Relaxed structures: In2AlN3

In In2AlN3, one Al atom in 4 was replaced by Si, Ge or Hg. All runs used one cell of 24 atoms, in which the atoms and the lattice relaxed.

Si substituting for Al in In2AlN3 (P3m1), 1 in 4, relaxed in r2SCAN (VASP):
{"group": "P3m1", "cell": {"a": 6.744, "c": 8.432}, "sites": [["Al", "3d", 0.5046, 0.0093, 0.9939], ["In", "1b", "1/3", "2/3", 0.6714], ["In", "1c", "2/3", "1/3", 0.3253], ["In", "3d", 0.1652, 0.3304, 0.3216], ["In", "3d", 0.3331, 0.1666, 0.6767], ["N", "1a", 0, 0, 0.7887], ["N", "1b", "1/3", "2/3", 0.4152], ["N", "1c", "2/3", "1/3", 0.0609], ["N", "3d", 0.0014, 0.5007, 0.7758], ["N", "3d", 0.1552, 0.3103, 0.0563], ["N", "3d", 0.3321, 0.166, 0.4237], ["Si", "1a", 0, 0, 0.9946]]}

Si substituting for Al in In2AlN3 (P3m1), 1 in 4, relaxed in PBEsol (VASP):
{"group": "P3m1", "cell": {"a": 6.737, "c": 8.401}, "sites": [["Al", "3d", 0.5043, 0.0086, 0.9948], ["In", "1b", "1/3", "2/3", 0.6708], ["In", "1c", "2/3", "1/3", 0.3255], ["In", "3d", 0.1651, 0.3302, 0.3216], ["In", "3d", 0.3332, 0.1666, 0.6767], ["N", "1a", 0, 0, 0.7877], ["N", "1b", "1/3", "2/3", 0.4145], ["N", "1c", "2/3", "1/3", 0.0617], ["N", "3d", 0.0017, 0.5009, 0.775], ["N", "3d", 0.1552, 0.3105, 0.0565], ["N", "3d", 0.332, 0.166, 0.4235], ["Si", "1a", 0, 0, 0.9953]]}

Ge substituting for Al in In2AlN3 (P3m1), 1 in 4, relaxed in r2SCAN (VASP):
{"group": "P3m1", "cell": {"a": 6.799, "c": 8.416}, "sites": [["Al", "3d", 0.5017, 0.0033, 0.9943], ["Ge", "1a", 0, 0, 0.9996], ["In", "1b", "1/3", "2/3", 0.6765], ["In", "1c", "2/3", "1/3", 0.3219], ["In", "3d", 0.1668, 0.3336, 0.324], ["In", "3d", 0.3359, 0.1679, 0.6747], ["N", "1a", 0, 0, 0.7774], ["N", "1b", "1/3", "2/3", 0.4211], ["N", "1c", "2/3", "1/3", 0.0593], ["N", "3d", 0.169, 0.3379, 0.0602], ["N", "3d", 0.3333, 0.1666, 0.4203], ["N", "3d", 0.5002, 0.0004, 0.7744]]}

Hg substituting for Al in In2AlN3 (P3m1), 1 in 4, spin-polarized, relaxed in r2SCAN (VASP):
{"group": "P3m1", "cell": {"a": 6.893, "c": 8.376}, "sites": [["Al", "3d", 0.0048, 0.5024, 0.9983], ["Hg", "1a", 0, 0, 0.0139], ["In", "1b", "1/3", "2/3", 0.6846], ["In", "1c", "2/3", "1/3", 0.3165], ["In", "3d", 0.1692, 0.3385, 0.3259], ["In", "3d", 0.3437, 0.1718, 0.6729], ["N", "1a", 0, 0, 0.7339], ["N", "1b", "1/3", "2/3", 0.4297], ["N", "1c", "2/3", "1/3", 0.0577], ["N", "3d", 0.1886, 0.3772, 0.0677], ["N", "3d", 0.3353, 0.1677, 0.4152], ["N", "3d", 0.5008, 0.0016, 0.7745]]}
